Computed properties of Cs2Ga2Te3S (P1)

Cs2Ga2Te3S was built from CsGaS2 (C2/c) by replacing 75% of the S by Te in an ordered pattern.

GPAW relaxed the cell in PBE, with GPAW's PBE PAW data sets, plane waves to 450 eV, Gaussian smearing of 0.02 eV. That geometry also served for MS2 (VASP). A copy was also relaxed with the machine-learned potential PET-OMat-S+D3(BJ).

Computing times, on virtual CPUs of a shared server
Method | k-points | One run
PBE (GPAW) | 4×4×5 | 2.8 min on 2 CPUs
MS2 (VASP) | 4×4×5 | not given
PET-OMat-S+D3(BJ) | n/a | under 1 s on 1 CPU
One run is the wall time to compute the 8-atom cell from scratch, at fixed geometry with those k-points, plus any analysis of its bands, orbitals and charges, which differs between methods.

Spin-orbit coupling is left out of the properties listed below, though the crystal holds Te. The formation energy's elemental references include the S8 molecule.

data_Cs2Ga2Te3S
_symmetry_space_group_name_H-M 'P1'
_symmetry_Int_Tables_number 1
_cell_length_a 6.592
_cell_length_b 7.769
_cell_length_c 7.878
_cell_angle_alpha 114.66
_cell_angle_beta 104.22
_cell_angle_gamma 102.24
loop_
_atom_site_label
_atom_site_fract_x
_atom_site_fract_y
_atom_site_fract_z
S1 0.3872 0.9068 0.7388
Te1 0.0828 0.2851 0.0379
Te2 0.8927 0.7006 0.9272
Te3 0.6153 0.0981 0.308
Ga1 0.7308 0.9971 0.9871
Ga2 0.2501 0.9948 0.9974
Cs1 0.2656 0.3539 0.616
Cs2 0.7754 0.6636 0.3876

At 0 K, PET-OMat-S+D3(BJ) finds no imaginary vibration in a supercell of 64 atoms. Its PBE energy of mixing from CsGaS2 and CsGaTe2 in the C2/c structure is +11 meV/atom.

Band gap (eV): PBE gives 1.67, MS2 gives 1.92
Formation energy (eV/atom): PBE gives −0.818, PET-OMat-S+D3(BJ) gives −0.799
Volume per atom (Å³): PBE gives 41.50, PET-OMat-S+D3(BJ) gives 37.82
Bulk modulus (GPa): PET-OMat-S+D3(BJ) gives 11

In PBE the gap is indirect; the valence edge is mainly Te p; the conduction edge is mainly Ga s and Te p.